Relaxed structures: Ag2In

In Ag2In, every In atom was replaced by Sn, Sb or Bi. Each began in the structure of Ag2In, and the atoms and the lattice relaxed within its symmetry.

Ag2In (R-3m), relaxed in PBEsol (VASP):
{"group": "R-3m", "cell": {"a": 3.06, "c": 20.793}, "sites": [["Ag", "6c", 0, 0, 0.2201], ["In", "3a", 0, 0, 0]]}

Ag2Sn (R-3m), relaxed in PBEsol (VASP):
{"group": "R-3m", "cell": {"a": 3.133, "c": 20.614}, "sites": [["Ag", "6c", 0, 0, 0.2192], ["Sn", "3a", 0, 0, 0]]}

Ag2Bi (R-3m), held on the lattice of Ag2In, relaxed in PBEsol (VASP):
{"group": "R-3m", "cell": {"a": 3.06, "c": 20.793}, "sites": [["Ag", "6c", 0, 0, 0.2167], ["Bi", "3a", 0, 0, 0]]}
